Relaxed structures: ZrNi2Si2

Biaxial strain was applied to ZrNi2Si2 in the (110) plane. Positive strain is tensile. The atoms and the rest of the lattice relaxed, so that the only stress is the imposed one.

ZrNi2Si2 (I4/mmm), relaxed in optB86b-vdW (VASP):
{"group": "I4/mmm", "cell": {"a": 3.758, "c": 9.672}, "sites": [["Ni", "4d", 0, 0.5, 0.25], ["Si", "4e", 0, 0, 0.38], ["Zr", "2a", 0, 0, 0]]}

ZrNi2Si2 (I4/mmm), relaxed in GAM (VASP):
{"group": "I4/mmm", "cell": {"a": 3.651, "c": 9.803}, "sites": [["Ni", "4d", 0, 0.5, 0.25], ["Si", "4e", 0, 0, 0.3844], ["Zr", "2a", 0, 0, 0]]}

ZrNi2Si2 (I4/mmm), -0.75% biaxial strain in the (110) plane, relaxed in r2SCAN (our DFT code):
{"group": "Fmmm", "cell": {"a": 5.264, "b": 5.339, "c": 9.569}, "sites": [["Ni", "8f", 0.25, 0.25, 0.25], ["Si", "8i", 0, 0, 0.379], ["Zr", "4a", 0, 0, 0]]}

ZrNi2Si2 (I4/mmm), -0.75% biaxial strain in the (110) plane, relaxed in PBEsol (our DFT code):
{"group": "Fmmm", "cell": {"a": 5.236, "b": 5.311, "c": 9.563}, "sites": [["Ni", "8f", 0.25, 0.25, 0.25], ["Si", "8i", 0, 0, 0.3795], ["Zr", "4a", 0, 0, 0]]}

ZrNi2Si2 (I4/mmm), -0.75% biaxial strain in the (110) plane, relaxed in optB86b-vdW (VASP):
{"group": "Fmmm", "cell": {"a": 5.275, "b": 5.351, "c": 9.599}, "sites": [["Ni", "8f", 0.25, 0.25, 0.25], ["Si", "8i", 0, 0, 0.3797], ["Zr", "4a", 0, 0, 0]]}

ZrNi2Si2 (I4/mmm), -0.75% biaxial strain in the (110) plane, relaxed in r2SCAN+rVV10 (our DFT code):
{"group": "Fmmm", "cell": {"a": 5.251, "b": 5.325, "c": 9.555}, "sites": [["Ni", "8f", 0.25, 0.25, 0.25], ["Si", "8i", 0, 0, 0.3791], ["Zr", "4a", 0, 0, 0]]}

ZrNi2Si2 (I4/mmm), -0.75% biaxial strain in the (110) plane, relaxed in HSE06 (our DFT code):
{"group": "Fmmm", "cell": {"a": 5.276, "b": 5.353, "c": 9.483}, "sites": [["Ni", "8f", 0.25, 0.25, 0.25], ["Si", "8i", 0, 0, 0.3779], ["Zr", "4a", 0, 0, 0]]}

ZrNi2Si2 (I4/mmm), -0.75% biaxial strain in the (110) plane, relaxed in HSE12s (our DFT code):
{"group": "Fmmm", "cell": {"a": 5.282, "b": 5.36, "c": 9.402}, "sites": [["Ni", "8f", 0.25, 0.25, 0.25], ["Si", "8i", 0, 0, 0.3767], ["Zr", "4a", 0, 0, 0]]}

ZrNi2Si2 (I4/mmm), -1.5% biaxial strain in the (110) plane, relaxed in r2SCAN (our DFT code):
{"group": "Fmmm", "cell": {"a": 5.224, "b": 5.378, "c": 9.497}, "sites": [["Ni", "8f", 0.25, 0.25, 0.25], ["Si", "8i", 0, 0, 0.3787], ["Zr", "4a", 0, 0, 0]]}

ZrNi2Si2 (I4/mmm), -1.5% biaxial strain in the (110) plane, relaxed in PBEsol (our DFT code):
{"group": "Fmmm", "cell": {"a": 5.196, "b": 5.349, "c": 9.491}, "sites": [["Ni", "8f", 0.25, 0.25, 0.25], ["Si", "8i", 0, 0, 0.3792], ["Zr", "4a", 0, 0, 0]]}

ZrNi2Si2 (I4/mmm), -1.5% biaxial strain in the (110) plane, relaxed in optB86b-vdW (VASP):
{"group": "Fmmm", "cell": {"a": 5.235, "b": 5.389, "c": 9.526}, "sites": [["Ni", "8f", 0.25, 0.25, 0.25], ["Si", "8i", 0, 0, 0.3793], ["Zr", "4a", 0, 0, 0]]}

ZrNi2Si2 (I4/mmm), -1.5% biaxial strain in the (110) plane, relaxed in GAM (VASP):
{"group": "Fmmm", "cell": {"a": 5.086, "b": 5.206, "c": 9.656}, "sites": [["Ni", "8f", 0.25, 0.25, 0.25], ["Si", "8i", 0, 0, 0.3838], ["Zr", "4a", 0, 0, 0]]}

ZrNi2Si2 (I4/mmm), -1.5% biaxial strain in the (110) plane, relaxed in r2SCAN+rVV10 (our DFT code):
{"group": "Fmmm", "cell": {"a": 5.211, "b": 5.364, "c": 9.483}, "sites": [["Ni", "8f", 0.25, 0.25, 0.25], ["Si", "8i", 0, 0, 0.3788], ["Zr", "4a", 0, 0, 0]]}

ZrNi2Si2 (I4/mmm), -1.5% biaxial strain in the (110) plane, relaxed in HSE06 (our DFT code):
{"group": "Fmmm", "cell": {"a": 5.236, "b": 5.395, "c": 9.411}, "sites": [["Ni", "8f", 0.25, 0.25, 0.25], ["Si", "8i", 0, 0, 0.3775], ["Zr", "4a", 0, 0, 0]]}

ZrNi2Si2 (I4/mmm), -1.5% biaxial strain in the (110) plane, relaxed in HSE12s (our DFT code):
{"group": "Fmmm", "cell": {"a": 5.242, "b": 5.399, "c": 9.331}, "sites": [["Ni", "8f", 0.25, 0.25, 0.25], ["Si", "8i", 0, 0, 0.3763], ["Zr", "4a", 0, 0, 0]]}

ZrNi2Si2 (I4/mmm), -2.25% biaxial strain in the (110) plane, relaxed in r2SCAN (our DFT code):
{"group": "Fmmm", "cell": {"a": 5.185, "b": 5.423, "c": 9.425}, "sites": [["Ni", "8f", 0.25, 0.25, 0.25], ["Si", "8i", 0, 0, 0.3783], ["Zr", "4a", 0, 0, 0]]}

ZrNi2Si2 (I4/mmm), -2.25% biaxial strain in the (110) plane, relaxed in PBEsol (our DFT code):
{"group": "Fmmm", "cell": {"a": 5.157, "b": 5.393, "c": 9.419}, "sites": [["Ni", "8f", 0.25, 0.25, 0.25], ["Si", "8i", 0, 0, 0.3788], ["Zr", "4a", 0, 0, 0]]}

ZrNi2Si2 (I4/mmm), -2.25% biaxial strain in the (110) plane, relaxed in optB86b-vdW (VASP):
{"group": "Fmmm", "cell": {"a": 5.196, "b": 5.434, "c": 9.454}, "sites": [["Ni", "8f", 0.25, 0.25, 0.25], ["Si", "8i", 0, 0, 0.3789], ["Zr", "4a", 0, 0, 0]]}

ZrNi2Si2 (I4/mmm), -2.25% biaxial strain in the (110) plane, relaxed in GAM (VASP):
{"group": "Fmmm", "cell": {"a": 5.047, "b": 5.23, "c": 9.583}, "sites": [["Ni", "8f", 0.25, 0.25, 0.25], ["Si", "8i", 0, 0, 0.3835], ["Zr", "4a", 0, 0, 0]]}

ZrNi2Si2 (I4/mmm), -2.25% biaxial strain in the (110) plane, relaxed in r2SCAN+rVV10 (our DFT code):
{"group": "Fmmm", "cell": {"a": 5.171, "b": 5.407, "c": 9.41}, "sites": [["Ni", "8f", 0.25, 0.25, 0.25], ["Si", "8i", 0, 0, 0.3784], ["Zr", "4a", 0, 0, 0]]}

ZrNi2Si2 (I4/mmm), -2.25% biaxial strain in the (110) plane, relaxed in HSE06 (our DFT code):
{"group": "Fmmm", "cell": {"a": 5.196, "b": 5.439, "c": 9.339}, "sites": [["Ni", "8f", 0.25, 0.25, 0.25], ["Si", "8i", 0, 0, 0.377], ["Zr", "4a", 0, 0, 0]]}

ZrNi2Si2 (I4/mmm), -2.25% biaxial strain in the (110) plane, relaxed in HSE12s (our DFT code):
{"group": "Fmmm", "cell": {"a": 5.202, "b": 5.441, "c": 9.26}, "sites": [["Ni", "8f", 0.25, 0.25, 0.25], ["Si", "8i", 0, 0, 0.3759], ["Zr", "4a", 0, 0, 0]]}

ZrNi2Si2 (I4/mmm), -2.25% biaxial strain in the (110) plane, other dimensions held, relaxed in r2SCAN (our DFT code):
{"group": "Fmmm", "cell": {"a": 5.185, "b": 5.304, "c": 9.425}, "sites": [["Ni", "8f", 0.25, 0.25, 0.25], ["Si", "8i", 0, 0, 0.3792], ["Zr", "4a", 0, 0, 0]]}

ZrNi2Si2 (I4/mmm), -2.25% biaxial strain in the (110) plane, other dimensions held, relaxed in PBEsol (our DFT code):
{"group": "Fmmm", "cell": {"a": 5.157, "b": 5.276, "c": 9.419}, "sites": [["Ni", "8f", 0.25, 0.25, 0.25], ["Si", "8i", 0, 0, 0.3797], ["Zr", "4a", 0, 0, 0]]}

ZrNi2Si2 (I4/mmm), -2.25% biaxial strain in the (110) plane, other dimensions held, relaxed in optB86b-vdW (VASP):
{"group": "Fmmm", "cell": {"a": 5.196, "b": 5.315, "c": 9.454}, "sites": [["Ni", "8f", 0.25, 0.25, 0.25], ["Si", "8i", 0, 0, 0.3798], ["Zr", "4a", 0, 0, 0]]}

ZrNi2Si2 (I4/mmm), -2.25% biaxial strain in the (110) plane, other dimensions held, relaxed in GAM (VASP):
{"group": "Fmmm", "cell": {"a": 5.047, "b": 5.163, "c": 9.583}, "sites": [["Ni", "8f", 0.25, 0.25, 0.25], ["Si", "8i", 0, 0, 0.384], ["Zr", "4a", 0, 0, 0]]}

ZrNi2Si2 (I4/mmm), -2.25% biaxial strain in the (110) plane, other dimensions held, relaxed in r2SCAN+rVV10 (our DFT code):
{"group": "Fmmm", "cell": {"a": 5.171, "b": 5.29, "c": 9.41}, "sites": [["Ni", "8f", 0.25, 0.25, 0.25], ["Si", "8i", 0, 0, 0.3793], ["Zr", "4a", 0, 0, 0]]}

ZrNi2Si2 (I4/mmm), -2.25% biaxial strain in the (110) plane, other dimensions held, relaxed in HSE06 (our DFT code):
{"group": "Fmmm", "cell": {"a": 5.196, "b": 5.316, "c": 9.339}, "sites": [["Ni", "8f", 0.25, 0.25, 0.25], ["Si", "8i", 0, 0, 0.3781], ["Zr", "4a", 0, 0, 0]]}

ZrNi2Si2 (I4/mmm), -2.25% biaxial strain in the (110) plane, other dimensions held, relaxed in HSE12s (our DFT code):
{"group": "Fmmm", "cell": {"a": 5.202, "b": 5.322, "c": 9.26}, "sites": [["Ni", "8f", 0.25, 0.25, 0.25], ["Si", "8i", 0, 0, 0.3769], ["Zr", "4a", 0, 0, 0]]}
